Relaxed structures: TaNbInC

In TaNbInC, every Nb atom was replaced by Mo, Hf or W. Each began in the structure of TaNbInC, and the atoms and the lattice relaxed within its symmetry.

TaNbInC (P-6m2), relaxed in AM05 (Quantum ESPRESSO):
{"group": "P-6m2", "cell": {"a": 3.145, "c": 14.353}, "sites": [["C", "2i", "2/3", "1/3", 0.2512], ["In", "1a", 0, 0, 0], ["In", "1d", "1/3", "2/3", 0.5], ["Nb", "2h", "1/3", "2/3", 0.1678], ["Ta", "2g", 0, 0, 0.3331]]}

TaNbInC (P-6m2), relaxed in MS0 (VASP):
{"group": "P-6m2", "cell": {"a": 3.154, "c": 14.369}, "sites": [["C", "2i", "2/3", "1/3", 0.252], ["In", "1a", 0, 0, 0], ["In", "1d", "1/3", "2/3", 0.5], ["Nb", "2h", "1/3", "2/3", 0.1681], ["Ta", "2g", 0, 0, 0.3333]]}

TaNbInC (P-6m2), relaxed in r2SCAN+SOC (our DFT code):
{"group": "P-6m2", "cell": {"a": 3.167, "c": 14.432}, "sites": [["C", "2i", "2/3", "1/3", 0.252], ["In", "1a", 0, 0, 0], ["In", "1d", "1/3", "2/3", 0.5], ["Nb", "2h", "1/3", "2/3", 0.168], ["Ta", "2g", 0, 0, 0.3334]]}

TaNbInC (P-6m2), relaxed in HSE03 (our DFT code):
{"group": "P-6m2", "cell": {"a": 3.16, "c": 14.399}, "sites": [["C", "2i", "2/3", "1/3", 0.2512], ["In", "1a", 0, 0, 0], ["In", "1d", "1/3", "2/3", 0.5], ["Nb", "2h", "1/3", "2/3", 0.168], ["Ta", "2g", 0, 0, 0.3329]]}

TaNbInC (P-6m2), relaxed in HSE06 (our DFT code):
{"group": "P-6m2", "cell": {"a": 3.159, "c": 14.382}, "sites": [["C", "2i", "2/3", "1/3", 0.2512], ["In", "1a", 0, 0, 0], ["In", "1d", "1/3", "2/3", 0.5], ["Nb", "2h", "1/3", "2/3", 0.168], ["Ta", "2g", 0, 0, 0.3329]]}

TaNbInC (P-6m2), relaxed in rev-vdW-DF2 (CP2K):
{"group": "P-6m2", "cell": {"a": 3.17, "c": 14.428}, "sites": [["C", "2i", "2/3", "1/3", 0.2519], ["In", "1a", 0, 0, 0], ["In", "1d", "1/3", "2/3", 0.5], ["Nb", "2h", "1/3", "2/3", 0.1679], ["Ta", "2g", 0, 0, 0.3329]]}

TaMoInC (P-6m2), relaxed in PBEsol (our DFT code):
{"group": "P-6m2", "cell": {"a": 3.131, "c": 14.006}, "sites": [["C", "2i", "2/3", "1/3", 0.244], ["In", "1a", 0, 0, 0], ["In", "1d", "1/3", "2/3", 0.5], ["Mo", "2h", "1/3", "2/3", 0.1669], ["Ta", "2g", 0, 0, 0.3294]]}

TaMoInC (P-6m2), relaxed in MS0 (VASP):
{"group": "P-6m2", "cell": {"a": 3.14, "c": 14.021}, "sites": [["C", "2i", "2/3", "1/3", 0.2451], ["In", "1a", 0, 0, 0], ["In", "1d", "1/3", "2/3", 0.5], ["Mo", "2h", "1/3", "2/3", 0.1672], ["Ta", "2g", 0, 0, 0.3292]]}

TaMoInC (P-6m2), relaxed in r2SCAN+SOC (our DFT code):
{"group": "P-6m2", "cell": {"a": 3.154, "c": 14.056}, "sites": [["C", "2i", "2/3", "1/3", 0.2444], ["In", "1a", 0, 0, 0], ["In", "1d", "1/3", "2/3", 0.5], ["Mo", "2h", "1/3", "2/3", 0.1676], ["Ta", "2g", 0, 0, 0.3292]]}

TaMoInC (P-6m2), relaxed in HSE03 (our DFT code):
{"group": "P-6m2", "cell": {"a": 3.147, "c": 14.044}, "sites": [["C", "2i", "2/3", "1/3", 0.2437], ["In", "1a", 0, 0, 0], ["In", "1d", "1/3", "2/3", 0.5], ["Mo", "2h", "1/3", "2/3", 0.1682], ["Ta", "2g", 0, 0, 0.3283]]}

TaMoInC (P-6m2), relaxed in HSE06 (our DFT code):
{"group": "P-6m2", "cell": {"a": 3.146, "c": 14.025}, "sites": [["C", "2i", "2/3", "1/3", 0.2437], ["In", "1a", 0, 0, 0], ["In", "1d", "1/3", "2/3", 0.5], ["Mo", "2h", "1/3", "2/3", 0.1682], ["Ta", "2g", 0, 0, 0.3283]]}

TaHfInC (P-6m2), relaxed in PBEsol (our DFT code):
{"group": "P-6m2", "cell": {"a": 3.181, "c": 14.662}, "sites": [["C", "2i", "2/3", "1/3", 0.2563], ["Hf", "2h", "1/3", "2/3", 0.1697], ["In", "1a", 0, 0, 0], ["In", "1d", "1/3", "2/3", 0.5], ["Ta", "2g", 0, 0, 0.3379]]}

TaHfInC (P-6m2), relaxed in MS0 (VASP):
{"group": "P-6m2", "cell": {"a": 3.181, "c": 14.7}, "sites": [["C", "2i", "2/3", "1/3", 0.2559], ["Hf", "2h", "1/3", "2/3", 0.1699], ["In", "1a", 0, 0, 0], ["In", "1d", "1/3", "2/3", 0.5], ["Ta", "2g", 0, 0, 0.3378]]}

TaHfInC (P-6m2), relaxed in r2SCAN+SOC (our DFT code):
{"group": "P-6m2", "cell": {"a": 3.202, "c": 14.722}, "sites": [["C", "2i", "2/3", "1/3", 0.2561], ["Hf", "2h", "1/3", "2/3", 0.1698], ["In", "1a", 0, 0, 0], ["In", "1d", "1/3", "2/3", 0.5], ["Ta", "2g", 0, 0, 0.3378]]}

TaHfInC (P-6m2), relaxed in HSE03 (our DFT code):
{"group": "P-6m2", "cell": {"a": 3.199, "c": 14.785}, "sites": [["C", "2i", "2/3", "1/3", 0.2565], ["Hf", "2h", "1/3", "2/3", 0.1704], ["In", "1a", 0, 0, 0], ["In", "1d", "1/3", "2/3", 0.5], ["Ta", "2g", 0, 0, 0.3376]]}

TaHfInC (P-6m2), relaxed in HSE06 (our DFT code):
{"group": "P-6m2", "cell": {"a": 3.197, "c": 14.778}, "sites": [["C", "2i", "2/3", "1/3", 0.2564], ["Hf", "2h", "1/3", "2/3", 0.1703], ["In", "1a", 0, 0, 0], ["In", "1d", "1/3", "2/3", 0.5], ["Ta", "2g", 0, 0, 0.3377]]}

TaWInC (P-6m2), relaxed in PBEsol (our DFT code):
{"group": "P-6m2", "cell": {"a": 3.131, "c": 14.017}, "sites": [["C", "2i", "2/3", "1/3", 0.2439], ["In", "1a", 0, 0, 0], ["In", "1d", "1/3", "2/3", 0.5], ["Ta", "2g", 0, 0, 0.3296], ["W", "2h", "1/3", "2/3", 0.1665]]}

TaWInC (P-6m2), relaxed in AM05 (Quantum ESPRESSO):
{"group": "P-6m2", "cell": {"a": 3.125, "c": 14.046}, "sites": [["C", "2i", "2/3", "1/3", 0.244], ["In", "1a", 0, 0, 0], ["In", "1d", "1/3", "2/3", 0.5], ["Ta", "2g", 0, 0, 0.3295], ["W", "2h", "1/3", "2/3", 0.1665]]}

TaWInC (P-6m2), relaxed in MS0 (VASP):
{"group": "P-6m2", "cell": {"a": 3.135, "c": 14.014}, "sites": [["C", "2i", "2/3", "1/3", 0.2444], ["In", "1a", 0, 0, 0], ["In", "1d", "1/3", "2/3", 0.5], ["Ta", "2g", 0, 0, 0.3292], ["W", "2h", "1/3", "2/3", 0.1664]]}

TaWInC (P-6m2), relaxed in r2SCAN+SOC (our DFT code):
{"group": "P-6m2", "cell": {"a": 3.149, "c": 14.072}, "sites": [["C", "2i", "2/3", "1/3", 0.2439], ["In", "1a", 0, 0, 0], ["In", "1d", "1/3", "2/3", 0.5], ["Ta", "2g", 0, 0, 0.3293], ["W", "2h", "1/3", "2/3", 0.167]]}

TaWInC (P-6m2), relaxed in HSE03 (our DFT code):
{"group": "P-6m2", "cell": {"a": 3.145, "c": 14.083}, "sites": [["C", "2i", "2/3", "1/3", 0.2438], ["In", "1a", 0, 0, 0], ["In", "1d", "1/3", "2/3", 0.5], ["Ta", "2g", 0, 0, 0.3286], ["W", "2h", "1/3", "2/3", 0.1678]]}

TaWInC (P-6m2), relaxed in HSE06 (our DFT code):
{"group": "P-6m2", "cell": {"a": 3.144, "c": 14.065}, "sites": [["C", "2i", "2/3", "1/3", 0.2439], ["In", "1a", 0, 0, 0], ["In", "1d", "1/3", "2/3", 0.5], ["Ta", "2g", 0, 0, 0.3287], ["W", "2h", "1/3", "2/3", 0.1678]]}

TaWInC (P-6m2), relaxed in rev-vdW-DF2 (CP2K):
{"group": "P-6m2", "cell": {"a": 3.151, "c": 14.099}, "sites": [["C", "2i", "2/3", "1/3", 0.2442], ["In", "1a", 0, 0, 0], ["In", "1d", "1/3", "2/3", 0.5], ["Ta", "2g", 0, 0, 0.3292], ["W", "2h", "1/3", "2/3", 0.1671]]}

TaHfInC (P-6m2), held on the lattice of TaNbInC, relaxed in r2SCAN (our DFT code):
{"group": "P-6m2", "cell": {"a": 3.168, "c": 14.437}, "sites": [["C", "2i", "2/3", "1/3", 0.2556], ["Hf", "2h", "1/3", "2/3", 0.1681], ["In", "1a", 0, 0, 0], ["In", "1d", "1/3", "2/3", 0.5], ["Ta", "2g", 0, 0, 0.3386]]}

TaHfInC (P-6m2), held on the lattice of TaNbInC, relaxed in PBEsol (our DFT code):
{"group": "P-6m2", "cell": {"a": 3.149, "c": 14.333}, "sites": [["C", "2i", "2/3", "1/3", 0.2557], ["Hf", "2h", "1/3", "2/3", 0.1679], ["In", "1a", 0, 0, 0], ["In", "1d", "1/3", "2/3", 0.5], ["Ta", "2g", 0, 0, 0.3387]]}

TaHfInC (P-6m2), held on the lattice of TaNbInC, relaxed in MS0 (VASP):
{"group": "P-6m2", "cell": {"a": 3.154, "c": 14.37}, "sites": [["C", "2i", "2/3", "1/3", 0.2553], ["Hf", "2h", "1/3", "2/3", 0.1682], ["In", "1a", 0, 0, 0], ["In", "1d", "1/3", "2/3", 0.5], ["Ta", "2g", 0, 0, 0.3386]]}

TaHfInC (P-6m2), held on the lattice of TaNbInC, relaxed in r2SCAN+SOC (our DFT code):
{"group": "P-6m2", "cell": {"a": 3.167, "c": 14.432}, "sites": [["C", "2i", "2/3", "1/3", 0.2555], ["Hf", "2h", "1/3", "2/3", 0.1682], ["In", "1a", 0, 0, 0], ["In", "1d", "1/3", "2/3", 0.5], ["Ta", "2g", 0, 0, 0.3385]]}

TaHfInC (P-6m2), held on the lattice of TaNbInC, relaxed in HSE03 (our DFT code):
{"group": "P-6m2", "cell": {"a": 3.16, "c": 14.398}, "sites": [["C", "2i", "2/3", "1/3", 0.2558], ["Hf", "2h", "1/3", "2/3", 0.1684], ["In", "1a", 0, 0, 0], ["In", "1d", "1/3", "2/3", 0.5], ["Ta", "2g", 0, 0, 0.3386]]}

TaHfInC (P-6m2), held on the lattice of TaNbInC, relaxed in HSE06 (our DFT code):
{"group": "P-6m2", "cell": {"a": 3.159, "c": 14.382}, "sites": [["C", "2i", "2/3", "1/3", 0.2557], ["Hf", "2h", "1/3", "2/3", 0.1683], ["In", "1a", 0, 0, 0], ["In", "1d", "1/3", "2/3", 0.5], ["Ta", "2g", 0, 0, 0.3386]]}
